ZnCdNbN3 (Cm)

This crystal was modelled from Zn2TaN3 (Cmc21) by making a 2 + 2 superlattice of Zn and Cd (001) planes ({0001} on the underlying hexagonal axes), then replacing Ta by Nb.

How was it computed?
VASP relaxed the cell in r2SCAN, with PBE PAW potentials (N, Zn, Nb_sv, Cd), a 520 eV cutoff, Gaussian smearing of 0.02 eV. That geometry also served for the hybrid HSE06 (VASP).

Computing times, on virtual CPUs of a shared Intel Xeon server
Method | k-points | One run
r2SCAN (VASP) | 4×4×2 | 5.7 min on 16 CPUs
r2SCAN-L (VASP) | 4×4×2 | 4.2 min on 12 CPUs
LAK (VASP) | 4×4×2 | 8.9 min on 12 CPUs
HSE06 (VASP) | 3×3×1 | 8.4 min on 16 CPUs
One run is the wall time to compute the 24-atom cell from scratch, at fixed geometry with those k-points, plus any analysis of its bands, orbitals and charges, which differs between methods.

Optical values are for the mean permittivity over polarisations, from direct transitions, broadened by 0.1 eV or more, and lack excitons, local fields and phonons. They have a k-mesh of their own (6×6×4), which can leave them a few per cent off. For HSE06 they come from the transitions of r2SCAN, all moved by the difference between the direct gaps, which can jump by a few tenths of an eV where that gap changes its k-point or its bands. The onset of absorption is not the band gap. In tests on known crystals, it was typically 23% too low in PBEsol and 8% too low in r2SCAN, but 9% too high with the hybrid HSE06.

Where are the atoms?
data_ZnCdNbN3
_symmetry_space_group_name_H-M 'Cm'
_symmetry_Int_Tables_number 8
_cell_length_a 5.926
_cell_length_b 10.136
_cell_length_c 11.174
_cell_angle_alpha 90
_cell_angle_beta 90.38
_cell_angle_gamma 90
loop_
_atom_site_label
_atom_site_fract_x
_atom_site_fract_y
_atom_site_fract_z
N1 0.3514 0 0.929
N2 0.3597 0 0.4148
N3 0.6397 0 0.6847
N4 0.6484 0 0.1621
N5 0.1628 0.1583 0.7107
N6 0.192 0.1497 0.1714
N7 0.3305 0.3418 0.9401
N8 0.3116 0.3509 0.4439
Cd1 0.1637 0.1643 0.51
Zn1 0.1639 0.1725 0.9908
Zn2 0.3287 0.3304 0.7569
Cd2 0.3485 0.3308 0.2457
Nb1 0.3259 0 0.7533
Nb2 0.3431 0 0.2339
Nb3 0.6729 0 0.9871
Nb4 0.6553 0 0.5015

What does the calculation predict?
Property | r2SCAN | HSE06
Band gap (eV) | 2.12 | 2.87
Formation energy (eV/atom) | −0.506 | n/a
Volume per atom (Å³) | 13.98 | n/a
Onset of strong absorption (10 per μm), in eV | 3.02 | 3.72

In r2SCAN the gap is indirect; the valence edge is mainly N p. The machine-learned potential SevenNet-0+D3(BJ) disagrees on the formation energy, giving −0.327 eV/atom.

What is known of its stability?
At 0 K, the machine-learned potential SevenNet-0+D3(BJ) finds no imaginary vibration at the zone centre.